Cubic Co20In3B6 from first principles

The starting structure is Materials Project mp-1193971.

Method
VASP relaxed the atoms and the lattice in PBE, with PBE PAW potentials (B, Co, In_d), a 520 eV cutoff, Gaussian smearing of 0.1 eV and 4×4×4 k-points along the computed cell's own vectors. The spins are collinear and spin–orbit coupling is left out, so no moment has an orbital part. An atom's moment is the part within a sphere round it, so the atoms' moments needn't add up to the cell's. In a test, such moments on V to Ni lay typically 0.2 to 0.4 μB from measured ordered moments.

Computing times, on virtual CPUs of a shared Intel Xeon server
Method | k-points | Work | Runs | Total CPU time
PBE (VASP) | 4×4×4 | 1 cell of 29 atoms, relaxed | 2 | 54 min
A total includes any relaxation, mostly from another method's geometry, and further runs for band edges, spin states, other properties or references, whose cells and meshes can differ.

The PBE formation energy is against the pure elements, each relaxed by the same method, and has no fitted corrections. In a test on known compounds, such values lay typically 0.05 eV per atom from measured enthalpies, and over 0.18 in one case of ten. It doesn't show whether the crystal is stable against other compounds.

Results
Net spin moment of the 29-atom cell: PBE gives 19.08 μB
Formation energy: PBE gives −0.112 eV/atom
Volume: PBE gives 10.43 Å³ per atom

In PBE the state given has parallel spins, and no gap or one of under 0.1 eV. Its spins started with sizes of 2.5 μB on Co. The crystal was relaxed from a start with parallel spins. No other order was tried, so the true one is left open. The relaxation kept the symmetry of the atoms and their starting spins. Any distortions of under 0.02 Å were then averaged out.

Structure
The crystal is cubic (Fm-3m). Its 29-atom cell in JSON:
{"lattice_angstrom": [[0.0, 5.3286, 5.3286], [5.3286, 0.0, 5.3286], [5.3286, 5.3286, 0.0]], "species": ["B", "B", "B", "B", "B", "B", "Co", "Co", "Co", "Co", "Co", "Co", "Co", "Co", "Co", "Co", "Co", "Co", "Co", "Co", "Co", "Co", "Co", "Co", "Co", "Co", "In", "In", "In"], "fractional": [[0.7237, 0.7237, 0.2763], [0.2763, 0.7237, 0.2763], [0.7237, 0.2763, 0.2763], [0.2763, 0.2763, 0.7237], [0.7237, 0.2763, 0.7237], [0.2763, 0.7237, 0.7237], [0.6133, 0.6133, 0.1601], [0.6133, 0.1601, 0.6133], [0.1601, 0.6133, 0.6133], [0.6133, 0.6133, 0.6133], [0.3867, 0.3867, 0.8399], [0.3867, 0.8399, 0.3867], [0.8399, 0.3867, 0.3867], [0.3867, 0.3867, 0.3867], [0.0, 0.0, 0.3449], [0.6551, 0.0, 0.3449], [0.0, 0.6551, 0.3449], [0.6551, 0.3449, 0.0], [0.0, 0.3449, 0.0], [0.0, 0.3449, 0.6551], [0.3449, 0.6551, 0.0], [0.3449, 0.0, 0.6551], [0.3449, 0.0, 0.0], [0.0, 0.0, 0.6551], [0.0, 0.6551, 0.0], [0.6551, 0.0, 0.0], [0.0, 0.0, 0.0], [0.75, 0.75, 0.75], [0.25, 0.25, 0.25]]}

Spin moments in μB, in the same order of atoms:
PBE: −0.07 −0.07 −0.07 −0.07 −0.07 −0.07 0.67 0.67 0.67 0.67 0.67 0.67 0.67 0.67 1.22 1.22 1.22 1.22 1.22 1.22 1.22 1.22 1.22 1.22 1.22 1.22 −0.08 −0.06 −0.06